Relaxed structures: Cu2SSe

In Cu2SSe at 10 GPa, every Cu atom was replaced by Mg or Cd. Each began in the structure of Cu2SSe, and the atoms and the lattice relaxed at 10 GPa within its symmetry.

Mg2SSe (P3m1), at 10 GPa, relaxed in PBE (VASP):
{"group": "P3m1", "cell": {"a": 3.682, "c": 19.381}, "sites": [["Mg", "1a", 0, 0, 0.2086], ["Mg", "1a", 0, 0, 0.549], ["Mg", "1a", 0, 0, 0.8893], ["Mg", "1c", "2/3", "1/3", 0.0558], ["Mg", "1c", "2/3", "1/3", 0.3835], ["Mg", "1c", "2/3", "1/3", 0.7144], ["S", "1a", 0, 0, 0.7726], ["S", "1b", "1/3", "2/3", 0.1242], ["S", "1c", "2/3", "1/3", 0.2669], ["Se", "1b", "1/3", "2/3", 0.4528], ["Se", "1b", "1/3", "2/3", 0.6243], ["Se", "1b", "1/3", "2/3", 0.9586]]}

Cd2SSe (P3m1), at 10 GPa, relaxed in PBE (VASP):
{"group": "P3m1", "cell": {"a": 4.147, "c": 18.877}, "sites": [["Cd", "1a", 0, 0, 0.2588], ["Cd", "1a", 0, 0, 0.61], ["Cd", "1a", 0, 0, 0.8909], ["Cd", "1c", "2/3", "1/3", 0.0757], ["Cd", "1c", "2/3", "1/3", 0.3713], ["Cd", "1c", "2/3", "1/3", 0.7816], ["S", "1a", 0, 0, 0.7477], ["S", "1b", "1/3", "2/3", 0.1065], ["S", "1c", "2/3", "1/3", 0.2298], ["Se", "1b", "1/3", "2/3", 0.414], ["Se", "1b", "1/3", "2/3", 0.5758], ["Se", "1b", "1/3", "2/3", 0.9378]]}
